Computed properties of Fe6MnCo2 (R-3)

This crystal was derived from Fe2Co (P-3m1) by replacing 33.3% of the Co by Mn in an ordered pattern.

How was it computed?
PBEsol: plane-wave DFT (our DFT code), gave the structure
HSE06: hybrid DFT (our DFT code), relaxed for itself
PET-OMat-S: machine-learned potential, relaxed for itself
r2SCAN: meta-GGA DFT (our DFT code), relaxed for itself

Computing times, on virtual CPUs of a shared AMD EPYC server
Method | k-points | One run
PBEsol (our DFT code) | 7×7×7 | 68 s on 1 CPU
r2SCAN (our DFT code) | 7×7×7 | 63 s on 1 CPU
MS0 (VASP) | 7×7×7 | not given
HSE06 (our DFT code) | 7×7×7 | 60 s on 16 CPUs
PET-OMat-S | n/a | under 1 s on 1 CPU
PBEsol+DMFT (w2dynamics) | 8×8×8 | not given
One run is the wall time to compute the 9-atom cell from scratch, at fixed geometry with those k-points, plus any analysis of its bands, orbitals and charges, which differs between methods. DMFT's k-points and times are for primitive cells, which can have fewer atoms, and one run covers its bands and all the iterations of its loop.

The formation energy's elemental references include antiferromagnetic fcc Mn. HSE06 tends to make a metal's bands too wide and its moments too large, so a GGA is often nearer to measurement. The density of states is a broadened average over interpolated bands, and can be 20% or more from the value at the Fermi level itself. Bulk Fe6MnCo2 was computed with parallel spins. At its relaxed geometry under PBEsol, one antiparallel start ends about 210 meV per magnetic atom higher, and no other order was tried.

What does the calculation predict?
Property | PBEsol | HSE06 | PET-OMat-S | r2SCAN
Formation energy (eV/atom) | 0.033 | n/a | 0.008 | −0.060
Spin moment per atom (μB) | 2.12 | 2.82 | n/a | 2.58
Volume per atom (Å³) | 10.93 | n/a | 11.46 | 11.80
Bulk modulus (GPa) | 213 | n/a | 150 | 162
Density of states within 0.4 eV of E_F (states/eV per atom) | 1.00 | 0.39 | n/a | 0.60
Shear modulus (GPa) | 104 | n/a | 86 | 84
Debye temperature from elasticity (K) | 522 | n/a | 475 | 473

It has no band gap in PBEsol, and the states at the Fermi level are mainly Fe d and Mn d. It has none in HSE06 either. Dynamical mean-field theory (PBEsol+DMFT in w2dynamics; U = 7.3 eV and J = 0.88 eV on Co d; U = 6.6 eV and J = 0.82 eV on Fe d; U = 6 eV and J = 0.76 eV on Mn d) describes the paramagnet at 600 K. Such results depend on U and J. The paramagnet is a bad metal, in which d electrons of Fe and Mn scatter too strongly to form quasiparticles, so it has no mass enhancement. It has unscreened d moments of up to 2.4 μB.

What is known of its stability?
At 0 K, PBEsol finds no imaginary vibration at the zone centre. In PBEsol it is unstable against its elements.

Where are the atoms?
Trigonal, R-3 (No. 148, hexagonal axes), with a = 6.844 Å, c = 7.275 Å
Fe 18f (0.0002, 0.3335, 0.111)
Mn 3a (0, 0, 0)
Co 6c (0, 0, 1/3)